Relaxed structures: LaOs2B2

One point defect at a time was put into LaOs2B2: B vacancy; La-on-Os antisite; Xe interstitial. The perfect cell has 30 atoms. Its lattice was held, and the atoms relaxed.

LaOs2B2 (Fddd), relaxed in r2SCAN:
{"group": "Fddd", "origin": 2, "cell": {"a": 6.585, "b": 9.178, "c": 10.18}, "sites": [["B", "16f", 0.125, 0.3059, 0.125], ["La", "8b", 0.125, 0.125, 0.625], ["Os", "16g", 0.125, 0.125, 0.2617]]}

LaOs2B2 (Fddd), relaxed in PBEsol:
{"group": "Fddd", "origin": 2, "cell": {"a": 6.556, "b": 9.112, "c": 10.103}, "sites": [["B", "16f", 0.125, 0.3071, 0.125], ["La", "8b", 0.125, 0.125, 0.625], ["Os", "16g", 0.125, 0.125, 0.2614]]}

A neutral B vacancy in LaOs2B2 (Fddd), 30-atom cell, relaxed in r2SCAN:
29
Lattice="0 4.5891 -5.0898 0 4.5891 5.0898 9.8768 4.5891 0" pbc="T T T"
Os 0.187 4.572 -3.528
La 4.909 6.908 -2.548
B 8.299 8.595 -2.482
Os 3.106 4.572 -1.562
Os 6.591 9.22 -1.397
Os 1.571 6.798 -1.161
Os 8.271 6.92 -1.096
B 3.248 2.915 -0.094
B 3.269 6.194 -0.075
La 3.288 9.165 -0.067
La 6.585 4.635 0
B 6.585 7.551 0
B 6.585 10.88 0
B 0.024 1.605 0.075
La 0.004 4.576 0.067
B 0.044 7.504 0.094
Os 4.898 6.92 1.096
Os 1.721 2.209 1.161
Os 8.229 11.545 1.21
Os 3.291 4.554 1.317
Os 6.578 9.22 1.397
B 1.646 3.86 2.545
B 4.921 5.272 2.514
La 1.646 6.763 2.545
La 8.26 6.908 2.548
B 4.87 8.595 2.482
B 8.249 9.861 2.576
Os 0.001 4.554 3.773
Os 4.94 6.955 3.88

A neutral B vacancy in LaOs2B2 (Fddd), 30-atom cell, relaxed in PBEsol:
29
Lattice="0 4.5558 -5.0516 0 4.5558 5.0516 9.8342 4.5558 0" pbc="T T T"
Os 0.221 4.531 -3.45
La 4.884 6.86 -2.539
B 8.272 8.552 -2.446
Os 3.057 4.531 -1.601
Os 6.556 9.153 -1.386
Os 1.541 6.738 -1.167
Os 8.249 6.876 -1.072
B 3.232 2.888 -0.115
B 3.248 6.148 -0.112
La 3.279 9.093 -0.092
La 6.556 4.602 0
B 6.556 7.484 0
B 6.556 10.815 0
B 0.03 1.592 0.112
B 0.046 7.444 0.115
La 9.833 9.093 0.092
Os 4.864 6.876 1.072
Os 1.738 2.182 1.167
Os 8.19 11.469 1.219
Os 3.271 4.524 1.279
Os 6.556 9.153 1.386
B 4.84 8.552 2.446
B 1.639 3.84 2.526
B 4.893 5.23 2.48
La 1.639 6.698 2.526
La 8.228 6.86 2.539
B 8.219 9.785 2.572
Os 0.007 4.524 3.772
Os 4.922 6.913 3.833

A neutral La-on-Os antisite in LaOs2B2 (Fddd), 30-atom cell, relaxed in r2SCAN:
30
Lattice="0 4.5891 -5.0898 0 4.5891 5.0898 9.8768 4.5891 0" pbc="T T T"
Os 9.783 9.036 -3.637
B 8.127 8.593 -2.563
La 5.056 6.841 -2.488
B 1.514 5.11 -2.399
Os 3.25 4.588 -1.391
Os 6.585 9.178 -1.35
Os 1.646 6.884 -1.212
Os 8.285 6.946 -1.163
B 3.34 6.26 -0.071
B 9.829 12.097 -0.071
La 6.585 4.589 0.017
B 6.621 7.533 0.008
La 3.472 9.008 -0.035
La 9.697 9.349 -0.035
B 6.548 10.824 0.008
B 3.942 3.321 0.203
B 9.227 5.858 0.203
La 1.646 2.295 0.65
Os 4.977 6.929 1.154
Os 8.192 11.428 1.154
Os 6.585 9.178 1.425
Os 3.386 4.731 1.453
La 1.646 6.884 2.289
B 5.042 5.174 2.527
La 8.113 6.926 2.602
B 4.934 8.524 2.565
B 8.235 9.833 2.565
B 1.778 4.068 2.69
Os 0.043 4.59 3.698
Os 4.884 6.822 3.927

A neutral La-on-Os antisite in LaOs2B2 (Fddd), 30-atom cell, relaxed in PBEsol:
30
Lattice="0 4.5558 -5.0516 0 4.5558 5.0516 9.8342 4.5558 0" pbc="T T T"
Os 9.746 8.961 -3.604
B 8.072 8.544 -2.563
La 5.036 6.793 -2.455
B 1.508 5.068 -2.388
Os 3.235 4.55 -1.374
Os 6.556 9.112 -1.331
Os 1.639 6.834 -1.211
Os 8.267 6.91 -1.168
B 3.328 6.229 -0.074
B 9.784 11.995 -0.074
La 6.556 4.556 0.006
B 6.614 7.464 0.013
La 3.447 8.954 -0.027
La 9.666 9.269 -0.027
B 6.498 10.76 0.013
B 3.936 3.287 0.22
B 9.176 5.824 0.22
La 1.639 2.278 0.626
Os 4.963 6.881 1.141
Os 8.149 11.343 1.141
Os 3.367 4.707 1.447
Os 6.556 9.112 1.415
La 1.639 6.834 2.266
B 5.04 5.123 2.489
La 8.076 6.875 2.596
B 4.912 8.471 2.552
B 8.2 9.753 2.552
B 1.77 4.044 2.664
Os 0.043 4.562 3.678
Os 4.845 6.758 3.884

A neutral Xe interstitial in LaOs2B2 (Fddd), 30-atom cell, relaxed in r2SCAN:
31
Lattice="0 4.5891 -5.0898 0 4.5891 5.0898 9.8768 4.5891 0" pbc="T T T"
Os 0.024 4.59 -3.735
La 5.027 6.907 -2.74
B 8.363 8.52 -2.549
B 1.472 5.288 -2.404
Os 3.32 4.604 -1.479
Xe 3.698 9.411 -1.539
Os 6.806 9.276 -1.441
Os 1.709 6.898 -1.199
Os 8.253 6.875 -1.189
B 3.513 6.26 -0.27
B 3.299 2.939 -0.084
La 6.689 4.629 -0.108
B 6.654 7.606 -0.092
La 0.001 4.617 -0.023
B 9.835 6.244 0.021
B 0.083 7.499 0.002
B 6.688 10.924 -0.033
La 2.789 8.541 0.94
Os 5.043 6.968 1.015
Os 1.669 2.23 1.077
Os 3.129 4.676 1.127
Os 8.304 11.504 1.127
Os 6.643 9.257 1.303
B 1.407 3.836 2.33
B 5.759 5.64 2.251
La 8.326 6.956 2.443
B 8.269 9.839 2.476
B 5.113 8.618 2.562
La 1.377 6.737 2.835
Os 9.84 9.126 3.689
Os 5.051 7.001 3.868

A neutral Xe interstitial in LaOs2B2 (Fddd), 30-atom cell, relaxed in PBEsol:
31
Lattice="0 4.5558 -5.0516 0 4.5558 5.0516 9.8342 4.5558 0" pbc="T T T"
Os 0.042 4.589 -3.718
La 5.001 6.895 -2.66
B 8.312 8.49 -2.56
B 1.487 5.267 -2.381
Os 6.711 9.166 -1.481
Os 3.334 4.568 -1.431
Os 8.239 6.818 -1.209
Os 1.741 6.866 -1.177
B 3.54 6.242 -0.254
B 3.339 2.928 -0.066
La 6.682 4.604 -0.12
B 6.67 7.577 -0.099
B 6.684 10.842 -0.107
B 9.815 6.221 0.015
B 0.12 7.437 0.009
La 9.824 9.144 -0.028
Os 5.073 6.925 1.01
La 2.857 8.397 1.041
Os 1.709 2.239 1.064
Os 8.276 11.447 1.086
Os 3.32 4.658 1.18
Os 6.618 9.228 1.27
B 5.391 5.327 2.168
B 1.413 3.802 2.293
La 8.239 6.88 2.432
B 8.249 9.752 2.431
B 5.144 8.549 2.572
La 1.252 6.74 2.762
Xe 3.424 4.933 3.653
Os 9.806 9.04 3.651
Os 5.035 6.892 3.807
